Computed properties of NbCr2MoN4 (P2/m)

NbCr2MoN4 was built from NbW2MoN4 (P2/m; itself made from MoN by substitution) by replacing W by Cr.

How was it computed?
VASP relaxed the cell in LDA, with PBE PAW potentials (N, Cr_pv, Nb_sv, Mo_sv), a 520 eV cutoff, Gaussian smearing of 0.1 eV. A copy was also relaxed with the machine-learned potential MACE-MPA-0.

Computing times, on virtual CPUs of a shared server
Method | k-points | One run
LDA (VASP) | 8×13×7 | 2.4 min on 2 CPUs
r2SCAN (VASP) | 8×13×7 | 4.6 min on 2 CPUs
MACE-MPA-0 | n/a | under 1 s on 1 CPU
One run is the wall time to compute the 8-atom cell from scratch, at fixed geometry with those k-points, plus any analysis of its bands, orbitals and charges, which differs between methods.

The properties listed below are for a state with no moment on Cr. The density of states is a broadened average over interpolated bands, and can be 20% or more from the value at the Fermi level itself.

What does the calculation predict?
Formation energy (eV/atom): LDA gives −0.996, MACE-MPA-0 gives −0.524
Volume per atom (Å³): LDA gives 8.91, MACE-MPA-0 gives 9.47
Bulk modulus (GPa): MACE-MPA-0 gives 356
Density of states at E_F (states/eV per atom): LDA gives 0.60

It has no band gap in LDA.

What is known of its stability?
At 0 K, MACE-MPA-0 finds no imaginary vibration in a supercell of 64 atoms.

Where are the atoms?
The crystal is monoclinic, P2/m (No. 10), with a = 4.789 Å, b = 2.777 Å, c = 5.359 Å, β = 90.1°. Its sites are N 2n (0.168, 1/2, 0.273), 2m (0.664, 0, 0.271); Nb 1a (0, 0, 0); Mo 1e (1/2, 1/2, 0); Cr 1c (0, 0, 1/2), 1h (1/2, 1/2, 1/2).